Computed properties of Hf2Ni3Si4 (P-3m1)

Hf2Ni3Si4 was derived from Ti2Ni3Si4 (P-3m1; itself made from NiSi2 by substitution) by replacing Ti by Hf.

Method
VASP relaxed the cell in r2SCAN, with PBE PAW potentials (Si, Ni, Hf_pv), a 450 eV cutoff, Gaussian smearing of 0.1 eV. That geometry also served for the hybrid HSE06 (VASP) and RPA@r2SCAN (VASP). A copy was also relaxed with PBEsol (VASP).

Computing times, on virtual CPUs of a shared Intel Xeon server
Method | k-points | One run
r2SCAN (VASP) | 10×10×3 | not given
r2SCAN (GPAW) | 10×10×3 | 8.8 min on 8 CPUs
PBEsol (VASP) | 10×10×3 | not given
SCAN (VASP) | 10×10×3 | not given
OFR2 (VASP) | 10×10×3 | not given
HSE06 (VASP) | 10×10×4 | not given
M06-SX (VASP) | 10×10×4 | not given
RPA@r2SCAN (VASP) | n/a | not given
One run is the wall time to compute the 9-atom cell from scratch, at fixed geometry with those k-points, plus any analysis of its bands, orbitals and charges, which differs between methods. HSE06 (VASP) takes its exact exchange from every second k-point along each axis. M06-SX (VASP) takes its exact exchange from every second k-point along each axis. The RPA's time for a cell covers about twenty starts of its program, on the primitive cell and several k-meshes, which count as one run.

The properties listed below are for a state with no moment on Ni. The RPA's numerical error is about 5 meV per atom in a crystal with a clear gap and 15 in one without, or at times three times that, so it doesn't resolve smaller differences. Its formation energies count from magnetic elements whose own energies can be 0.1 to 0.2 eV per atom off. HSE06 tends to make a metal's bands too wide and its moments too large, so a GGA is often nearer to measurement. The density of states is a broadened average over interpolated bands, and can be 20% or more from the value at the Fermi level itself.

Properties
Property | r2SCAN | HSE06 | PBEsol | RPA@r2SCAN
Formation energy (eV/atom) | −0.415 | n/a | −0.469 | −0.310
Volume per atom (Å³) | 15.09 | n/a | 14.98 | n/a
Density of states at E_F (states/eV per atom) | 0.32 | 0.25 | 0.36 | n/a

It has no band gap in r2SCAN, and the states at the Fermi level are mainly Ni d and Hf d. It has none in HSE06 or M06-SX either.

Stability
At 0 K, the machine-learned potential MACE-MPA-0 finds no imaginary vibration in a supercell of 36 atoms.

Structure
Trigonal, P-3m1 (No. 164), with a = 3.825 Å, c = 10.725 Å
Si 2c (0, 0, 0.2792), 2d (2/3, 1/3, 0.4224)
Hf 2d (1/3, 2/3, 0.1041)
Ni 2d (2/3, 1/3, 0.2134), 1b (0, 0, 1/2)